Cd2SnMgSe4 (Pmm2)

This crystal was modelled from Cd2SnZnO4 (Pmm2; itself made from SnO by substitution) by replacing Zn by Mg, then replacing O by Se.

Method
PBE: plane-wave DFT (VASP), gave the structure
PBE0@PBE: hybrid DFT (GPAW), at the PBE geometry
r2SCAN+rVV10: meta-GGA DFT (VASP), at the PBE geometry

Computing times, on virtual CPUs of a shared server
Method | k-points | One run
PBE (VASP) | 6×3×5 | not given
r2SCAN+rVV10 (VASP) | 6×3×5 | not given
PBE0@PBE (GPAW) | 4×2×3 | 3.8 min on 4 CPUs
One run is the wall time to compute the 8-atom cell from scratch, at fixed geometry with those k-points, plus any analysis of its bands, orbitals and charges, which differs between methods.

The PBE0@PBE k-mesh misses a band edge, which was reached by a step of 0.11 eV along the PBE bands. In PBE, the valence edge lies off the points of symmetry and was only roughly located, which at times puts the hole mass 10% or more off.

Structure
Orthorhombic, Pmm2 (No. 25), with a = 4.320 Å, b = 9.884 Å, c = 6.330 Å
Se 1c (1/2, 0, 0.762), 2g (0, 0.296, 0.989), 1d (1/2, 1/2, 0.467)
Mg 1b (0, 1/2, 0.239)
Cd 2h (1/2, 0.296, 0.750)
Sn 1a (0, 0, 0.054)

Mg has 4 Se at 2.56 to 2.60 Å; Cd has 4 Se at 2.64 to 2.92 Å; Sn has 4 Se at 2.84 to 2.95 Å.

Properties
Property | Method and value
Band gap (eV) | PBE gives 0.87, PBE0@PBE gives 2.11, r2SCAN+rVV10 gives 1.13
Formation energy (eV/atom) | PBE gives −0.627
Volume per atom (Å³) | PBE gives 33.79
Harmonic-mean electron mass (m_e) | PBE gives 0.315
Harmonic-mean hole mass (m_e) | PBE gives 0.79

In PBE the gap is indirect; the valence edge is mainly Se p; the conduction edge is mainly Cd s and Se p. The machine-learned potential MACE-MPA-0+D3(BJ) has no result, as it relaxes the crystal to another structure.